Relaxed structures: C16H6F4N2O2

Hydrostatic pressure was applied to C16H6F4N2O2. The atoms and the lattice relaxed at each pressure.

C16H6F4N2O2 (P21/c), relaxed in r2SCAN+D3(BJ) (our DFT code):
{"group": "P2_1/c", "cell": {"a": 12.724, "b": 4.603, "c": 11.385, "beta": 115.78}, "sites": [["C", "4e", 0.1371, 0.1329, 0.4537], ["C", "4e", 0.1533, 0.236, 0.3468], ["C", "4e", 0.2072, 0.5821, 0.0329], ["C", "4e", 0.2392, 0.1307, 0.3149], ["C", "4e", 0.2964, 0.6884, 0.0045], ["C", "4e", 0.311, 0.5833, 0.8963], ["C", "4e", 0.3868, 0.5964, 0.5682], ["C", "4e", 0.4529, 0.5858, 0.4881], ["F", "4e", 0.0521, 0.2463, 0.9766], ["F", "4e", 0.0828, 0.0535, 0.7746], ["H", "4e", 0.1924, 0.6641, 0.1136], ["H", "4e", 0.2505, 0.2146, 0.2325], ["H", "4e", 0.4318, 0.675, 0.8186], ["N", "4e", 0.4034, 0.7216, 0.8873], ["O", "4e", 0.4092, 0.0515, 0.1669]]}

C16H6F4N2O2 (P21/c), relaxed in rVV10 (our DFT code):
{"group": "P2_1/c", "cell": {"a": 12.769, "b": 4.616, "c": 11.406, "beta": 115.82}, "sites": [["C", "4e", 0.1361, 0.135, 0.4535], ["C", "4e", 0.1523, 0.2388, 0.3462], ["C", "4e", 0.2063, 0.5813, 0.033], ["C", "4e", 0.2382, 0.1328, 0.314], ["C", "4e", 0.2956, 0.6882, 0.0044], ["C", "4e", 0.3101, 0.5823, 0.8956], ["C", "4e", 0.3863, 0.5963, 0.5681], ["C", "4e", 0.4525, 0.5858, 0.488], ["F", "4e", 0.0505, 0.2426, 0.9775], ["F", "4e", 0.0816, 0.0465, 0.7734], ["H", "4e", 0.1911, 0.6642, 0.1138], ["H", "4e", 0.2497, 0.2168, 0.2313], ["H", "4e", 0.4313, 0.6734, 0.8173], ["N", "4e", 0.4029, 0.7209, 0.8867], ["O", "4e", 0.409, 0.0533, 0.1678]]}

C16H6F4N2O2 (P21/c), relaxed in optPBE-vdW (VASP):
{"group": "P2_1/c", "cell": {"a": 12.799, "b": 4.656, "c": 11.543, "beta": 115.68}, "sites": [["C", "4e", 0.1371, 0.1321, 0.453], ["C", "4e", 0.1532, 0.2328, 0.3467], ["C", "4e", 0.2067, 0.5821, 0.0319], ["C", "4e", 0.2387, 0.1264, 0.3147], ["C", "4e", 0.2958, 0.6893, 0.0036], ["C", "4e", 0.3104, 0.5861, 0.8959], ["C", "4e", 0.3863, 0.5972, 0.5672], ["C", "4e", 0.4526, 0.5851, 0.488], ["F", "4e", 0.0517, 0.2435, 0.977], ["F", "4e", 0.0826, 0.0535, 0.774], ["H", "4e", 0.1916, 0.6626, 0.112], ["H", "4e", 0.2501, 0.2085, 0.2327], ["H", "4e", 0.4318, 0.6796, 0.8193], ["N", "4e", 0.4031, 0.7244, 0.8874], ["O", "4e", 0.4087, 0.0499, 0.1661]]}

C16H6F4N2O2 (P21/c), relaxed in r2SCAN+D3(BJ)-ATM (our DFT code):
{"group": "P2_1/c", "cell": {"a": 12.738, "b": 4.616, "c": 11.441, "beta": 115.63}, "sites": [["C", "4e", 0.1376, 0.1323, 0.4533], ["C", "4e", 0.1539, 0.2339, 0.3467], ["C", "4e", 0.2077, 0.5811, 0.0325], ["C", "4e", 0.2398, 0.1285, 0.3151], ["C", "4e", 0.2968, 0.6877, 0.0042], ["C", "4e", 0.3115, 0.5843, 0.8964], ["C", "4e", 0.387, 0.5981, 0.568], ["C", "4e", 0.453, 0.586, 0.4882], ["F", "4e", 0.0525, 0.2471, 0.9759], ["F", "4e", 0.0834, 0.0571, 0.7746], ["H", "4e", 0.1929, 0.6619, 0.113], ["H", "4e", 0.2511, 0.2112, 0.233], ["H", "4e", 0.4321, 0.678, 0.8191], ["N", "4e", 0.4038, 0.7227, 0.8876], ["O", "4e", 0.4093, 0.0477, 0.1665]]}

C16H6F4N2O2 (P21/c), relaxed in HSE06+D3(BJ) (our DFT code):
{"group": "P2_1/c", "cell": {"a": 12.729, "b": 4.613, "c": 11.708, "beta": 114.09}, "sites": [["C", "4e", 0.1389, 0.14, 0.4468], ["C", "4e", 0.1563, 0.2275, 0.3413], ["C", "4e", 0.209, 0.5634, 0.0273], ["C", "4e", 0.2428, 0.1162, 0.3123], ["C", "4e", 0.2983, 0.6761, 0.0011], ["C", "4e", 0.314, 0.5882, 0.8943], ["C", "4e", 0.3879, 0.6151, 0.5664], ["C", "4e", 0.4539, 0.5877, 0.4876], ["F", "4e", 0.0532, 0.2383, 0.9669], ["F", "4e", 0.0866, 0.073, 0.7678], ["H", "4e", 0.1938, 0.6332, 0.1075], ["H", "4e", 0.2546, 0.1876, 0.2305], ["H", "4e", 0.4335, 0.7001, 0.8184], ["N", "4e", 0.4059, 0.7308, 0.8873], ["O", "4e", 0.4096, 0.0156, 0.1646]]}

C16H6F4N2O2 (P21/c), at 2 GPa, relaxed in r2SCAN+D3(BJ) (our DFT code) (doubtful: two programs disagree under rVV10):
{"group": "P2_1/c", "cell": {"a": 12.404, "b": 4.47, "c": 10.857, "beta": 114.47}, "sites": [["C", "4e", 0.1338, 0.6297, 0.1732], ["C", "4e", 0.1488, 0.7487, 0.2986], ["C", "4e", 0.2038, 0.1002, 0.6645], ["C", "4e", 0.2341, 0.6473, 0.4193], ["C", "4e", 0.2932, 0.2019, 0.785], ["C", "4e", 0.3069, 0.0784, 0.91], ["C", "4e", 0.385, 0.0738, 0.3143], ["C", "4e", 0.4514, 0.0829, 0.4633], ["F", "4e", 0.0502, 0.7473, 0.5625], ["F", "4e", 0.078, 0.528, 0.7992], ["H", "4e", 0.1887, 0.1957, 0.5671], ["H", "4e", 0.246, 0.7443, 0.515], ["H", "4e", 0.4298, 0.1438, 0.1125], ["N", "4e", 0.3996, 0.212, 0.0146], ["O", "4e", 0.4082, 0.595, 0.7384]]}

C16H6F4N2O2 (P21/c), at 2 GPa, relaxed in rVV10 (our DFT code) (doubtful: two programs disagree under rVV10):
{"group": "P2_1/c", "cell": {"a": 12.443, "b": 4.496, "c": 10.891, "beta": 114.38}, "sites": [["C", "4e", 0.1333, 0.6301, 0.1727], ["C", "4e", 0.1482, 0.7495, 0.2982], ["C", "4e", 0.2033, 0.1004, 0.6638], ["C", "4e", 0.2335, 0.6478, 0.4192], ["C", "4e", 0.2928, 0.2023, 0.7846], ["C", "4e", 0.3063, 0.0782, 0.9098], ["C", "4e", 0.3846, 0.0735, 0.3142], ["C", "4e", 0.4512, 0.0829, 0.4632], ["F", "4e", 0.0495, 0.7451, 0.5604], ["F", "4e", 0.0774, 0.5234, 0.7992], ["H", "4e", 0.1878, 0.1965, 0.5662], ["H", "4e", 0.2456, 0.7451, 0.5152], ["H", "4e", 0.4298, 0.1423, 0.1131], ["N", "4e", 0.3994, 0.2117, 0.0147], ["O", "4e", 0.408, 0.5971, 0.7378]]}

C16H6F4N2O2 (P21/c), at 2 GPa, relaxed in optPBE-vdW (VASP):
{"group": "P2_1/c", "cell": {"a": 12.543, "b": 4.523, "c": 11.004, "beta": 114.82}, "sites": [["C", "4e", 0.1344, 0.6292, 0.1747], ["C", "4e", 0.1495, 0.7461, 0.2995], ["C", "4e", 0.2039, 0.0996, 0.6656], ["C", "4e", 0.2346, 0.6439, 0.4198], ["C", "4e", 0.2932, 0.2018, 0.7858], ["C", "4e", 0.307, 0.0802, 0.9103], ["C", "4e", 0.3847, 0.0755, 0.315], ["C", "4e", 0.4513, 0.0827, 0.4633], ["F", "4e", 0.0505, 0.7449, 0.5628], ["F", "4e", 0.0787, 0.5275, 0.8006], ["H", "4e", 0.1883, 0.1936, 0.5685], ["H", "4e", 0.2466, 0.7393, 0.5152], ["H", "4e", 0.4302, 0.1482, 0.1123], ["N", "4e", 0.3999, 0.214, 0.0145], ["O", "4e", 0.4077, 0.5926, 0.7386]]}

C16H6F4N2O2 (P21/c), at 2 GPa, relaxed in r2SCAN+D3(BJ)-ATM (our DFT code):
{"group": "P2_1/c", "cell": {"a": 12.435, "b": 4.477, "c": 10.893, "beta": 114.65}, "sites": [["C", "4e", 0.134, 0.6298, 0.1738], ["C", "4e", 0.149, 0.7479, 0.2989], ["C", "4e", 0.204, 0.0992, 0.6651], ["C", "4e", 0.2344, 0.6463, 0.4195], ["C", "4e", 0.2934, 0.2011, 0.7855], ["C", "4e", 0.3071, 0.0786, 0.9102], ["C", "4e", 0.3851, 0.0752, 0.3146], ["C", "4e", 0.4515, 0.0831, 0.4634], ["F", "4e", 0.0504, 0.7473, 0.5632], ["F", "4e", 0.0782, 0.5297, 0.7996], ["H", "4e", 0.189, 0.194, 0.5679], ["H", "4e", 0.2462, 0.7426, 0.515], ["H", "4e", 0.4299, 0.1455, 0.1125], ["N", "4e", 0.3998, 0.2126, 0.0146], ["O", "4e", 0.4083, 0.5924, 0.7387]]}

C16H6F4N2O2 (P21/c), at 2 GPa, relaxed in HSE06+D3(BJ) (our DFT code):
{"group": "P2_1/c", "cell": {"a": 12.554, "b": 4.483, "c": 10.994, "beta": 115.31}, "sites": [["C", "4e", 0.1354, 0.6325, 0.1763], ["C", "4e", 0.1504, 0.7458, 0.3012], ["C", "4e", 0.2057, 0.0923, 0.6678], ["C", "4e", 0.2357, 0.6424, 0.4208], ["C", "4e", 0.2946, 0.1962, 0.7874], ["C", "4e", 0.3084, 0.0798, 0.9117], ["C", "4e", 0.3861, 0.0817, 0.3158], ["C", "4e", 0.452, 0.0838, 0.4642], ["F", "4e", 0.052, 0.7458, 0.5668], ["F", "4e", 0.08, 0.5363, 0.8024], ["H", "4e", 0.1912, 0.1834, 0.5709], ["H", "4e", 0.247, 0.7348, 0.5161], ["H", "4e", 0.4297, 0.153, 0.1129], ["N", "4e", 0.4004, 0.2153, 0.0151], ["O", "4e", 0.4092, 0.5788, 0.74]]}

C16H6F4N2O2 (P21/c), at 4 GPa, relaxed in r2SCAN+D3(BJ) (our DFT code):
{"group": "P2_1/c", "cell": {"a": 12.205, "b": 4.387, "c": 10.555, "beta": 113.22}, "sites": [["C", "4e", 0.1319, 0.6277, 0.1682], ["C", "4e", 0.1464, 0.746, 0.7953], ["C", "4e", 0.2015, 0.1101, 0.6591], ["C", "4e", 0.2319, 0.6546, 0.4178], ["C", "4e", 0.2915, 0.2093, 0.7814], ["C", "4e", 0.3049, 0.0769, 0.9079], ["C", "4e", 0.3839, 0.0617, 0.3121], ["C", "4e", 0.4506, 0.0813, 0.4628], ["F", "4e", 0.049, 0.7467, 0.5558], ["F", "4e", 0.0756, 0.5154, 0.7956], ["H", "4e", 0.1857, 0.2122, 0.5602], ["H", "4e", 0.2449, 0.7417, 0.0152], ["H", "4e", 0.4294, 0.1268, 0.1129], ["N", "4e", 0.3981, 0.207, 0.0145], ["O", "4e", 0.4077, 0.6187, 0.7365]]}

C16H6F4N2O2 (P21/c), at 4 GPa, relaxed in rVV10 (our DFT code):
{"group": "P2_1/c", "cell": {"a": 12.278, "b": 4.4, "c": 10.606, "beta": 113.2}, "sites": [["C", "4e", 0.1315, 0.6279, 0.1681], ["C", "4e", 0.1461, 0.745, 0.7953], ["C", "4e", 0.2013, 0.1103, 0.6589], ["C", "4e", 0.2313, 0.6548, 0.4178], ["C", "4e", 0.2911, 0.2106, 0.7812], ["C", "4e", 0.3045, 0.0767, 0.9079], ["C", "4e", 0.3837, 0.0608, 0.312], ["C", "4e", 0.4505, 0.081, 0.4625], ["F", "4e", 0.0485, 0.7447, 0.5544], ["F", "4e", 0.0755, 0.5106, 0.7965], ["H", "4e", 0.1853, 0.2127, 0.5599], ["H", "4e", 0.2444, 0.7416, 0.0155], ["H", "4e", 0.4293, 0.1268, 0.1133], ["N", "4e", 0.398, 0.2072, 0.0144], ["O", "4e", 0.4075, 0.6212, 0.7358]]}

C16H6F4N2O2 (P21/c), at 4 GPa, relaxed in optPBE-vdW (VASP):
{"group": "P2_1/c", "cell": {"a": 12.308, "b": 4.439, "c": 10.668, "beta": 113.31}, "sites": [["C", "4e", 0.1328, 0.6272, 0.1696], ["C", "4e", 0.1475, 0.7471, 0.7963], ["C", "4e", 0.2018, 0.11, 0.6601], ["C", "4e", 0.2328, 0.6533, 0.4183], ["C", "4e", 0.2916, 0.2099, 0.782], ["C", "4e", 0.3053, 0.0775, 0.9081], ["C", "4e", 0.3836, 0.062, 0.3126], ["C", "4e", 0.4506, 0.0811, 0.4626], ["F", "4e", 0.0496, 0.7452, 0.556], ["F", "4e", 0.0767, 0.5133, 0.7973], ["H", "4e", 0.1854, 0.2115, 0.5615], ["H", "4e", 0.2461, 0.7437, 0.0154], ["H", "4e", 0.4302, 0.1295, 0.1125], ["N", "4e", 0.3986, 0.2079, 0.0143], ["O", "4e", 0.4071, 0.6186, 0.7364]]}

C16H6F4N2O2 (P21/c), at 4 GPa, relaxed in r2SCAN+D3(BJ)-ATM (our DFT code):
{"group": "P2_1/c", "cell": {"a": 12.204, "b": 4.395, "c": 10.57, "beta": 113.23}, "sites": [["C", "4e", 0.1321, 0.6278, 0.1684], ["C", "4e", 0.1467, 0.7458, 0.7954], ["C", "4e", 0.2017, 0.1096, 0.6594], ["C", "4e", 0.2321, 0.6547, 0.4178], ["C", "4e", 0.2916, 0.2094, 0.7815], ["C", "4e", 0.3051, 0.0766, 0.9079], ["C", "4e", 0.3839, 0.0617, 0.3121], ["C", "4e", 0.4507, 0.0813, 0.4627], ["F", "4e", 0.0492, 0.7473, 0.5562], ["F", "4e", 0.076, 0.516, 0.7959], ["H", "4e", 0.186, 0.2114, 0.5606], ["H", "4e", 0.2451, 0.7419, 0.015], ["H", "4e", 0.4295, 0.1277, 0.1125], ["N", "4e", 0.3981, 0.2074, 0.0143], ["O", "4e", 0.4076, 0.6178, 0.7363]]}

C16H6F4N2O2 (P21/c), at 6 GPa, relaxed in r2SCAN+D3(BJ) (our DFT code):
{"group": "P2_1/c", "cell": {"a": 12.047, "b": 4.33, "c": 10.321, "beta": 112.21}, "sites": [["C", "4e", 0.1306, 0.626, 0.1642], ["C", "4e", 0.1451, 0.7412, 0.7928], ["C", "4e", 0.1999, 0.1177, 0.6547], ["C", "4e", 0.2306, 0.6606, 0.4165], ["C", "4e", 0.2903, 0.216, 0.7781], ["C", "4e", 0.3036, 0.0754, 0.906], ["C", "4e", 0.3831, 0.0515, 0.31], ["C", "4e", 0.4501, 0.0799, 0.462], ["F", "4e", 0.0484, 0.7468, 0.5505], ["F", "4e", 0.0743, 0.506, 0.7932], ["H", "4e", 0.1833, 0.2244, 0.5545], ["H", "4e", 0.2449, 0.7308, 0.0152], ["H", "4e", 0.4295, 0.1143, 0.1124], ["N", "4e", 0.397, 0.2037, 0.014], ["O", "4e", 0.4072, 0.637, 0.7345]]}

C16H6F4N2O2 (P21/c), at 6 GPa, relaxed in rVV10 (our DFT code):
{"group": "P2_1/c", "cell": {"a": 12.116, "b": 4.354, "c": 10.363, "beta": 112.22}, "sites": [["C", "4e", 0.1304, 0.6258, 0.164], ["C", "4e", 0.1448, 0.7414, 0.7927], ["C", "4e", 0.1995, 0.1182, 0.6543], ["C", "4e", 0.2304, 0.6602, 0.4166], ["C", "4e", 0.2899, 0.2168, 0.7778], ["C", "4e", 0.3033, 0.0757, 0.9059], ["C", "4e", 0.3829, 0.0513, 0.3099], ["C", "4e", 0.4501, 0.0798, 0.4618], ["F", "4e", 0.048, 0.7452, 0.5487], ["F", "4e", 0.0741, 0.5023, 0.7934], ["H", "4e", 0.1827, 0.2255, 0.5539], ["H", "4e", 0.245, 0.7307, 0.0156], ["H", "4e", 0.43, 0.1134, 0.113], ["N", "4e", 0.3973, 0.2032, 0.0141], ["O", "4e", 0.4071, 0.6393, 0.734]]}

C16H6F4N2O2 (P21/c), at 6 GPa, relaxed in optPBE-vdW (VASP):
{"group": "P2_1/c", "cell": {"a": 12.168, "b": 4.375, "c": 10.427, "beta": 112.38}, "sites": [["C", "4e", 0.1314, 0.6254, 0.1659], ["C", "4e", 0.146, 0.7431, 0.7941], ["C", "4e", 0.2001, 0.1177, 0.6559], ["C", "4e", 0.2316, 0.6589, 0.4174], ["C", "4e", 0.2903, 0.2162, 0.779], ["C", "4e", 0.3041, 0.0762, 0.9066], ["C", "4e", 0.3828, 0.0524, 0.3107], ["C", "4e", 0.4502, 0.0798, 0.462], ["F", "4e", 0.0489, 0.7449, 0.5509], ["F", "4e", 0.0753, 0.5044, 0.795], ["H", "4e", 0.1829, 0.2239, 0.5559], ["H", "4e", 0.2462, 0.7329, 0.0159], ["H", "4e", 0.4305, 0.1168, 0.1126], ["N", "4e", 0.3978, 0.2041, 0.0142], ["O", "4e", 0.4067, 0.637, 0.7346]]}

C16H6F4N2O2 (P21/c), at 6 GPa, relaxed in r2SCAN+D3(BJ)-ATM (our DFT code):
{"group": "P2_1/c", "cell": {"a": 12.054, "b": 4.337, "c": 10.335, "beta": 112.3}, "sites": [["C", "4e", 0.1307, 0.6262, 0.1645], ["C", "4e", 0.1453, 0.7416, 0.793], ["C", "4e", 0.1999, 0.1172, 0.655], ["C", "4e", 0.2309, 0.6602, 0.4167], ["C", "4e", 0.2903, 0.2156, 0.7784], ["C", "4e", 0.3038, 0.0755, 0.9061], ["C", "4e", 0.3832, 0.0524, 0.3101], ["C", "4e", 0.4502, 0.0799, 0.4621], ["F", "4e", 0.0484, 0.747, 0.5509], ["F", "4e", 0.0746, 0.5069, 0.7934], ["H", "4e", 0.1834, 0.2236, 0.5549], ["H", "4e", 0.2451, 0.7314, 0.0153], ["H", "4e", 0.4298, 0.1151, 0.1125], ["N", "4e", 0.3972, 0.2039, 0.0141], ["O", "4e", 0.4073, 0.6357, 0.7346]]}
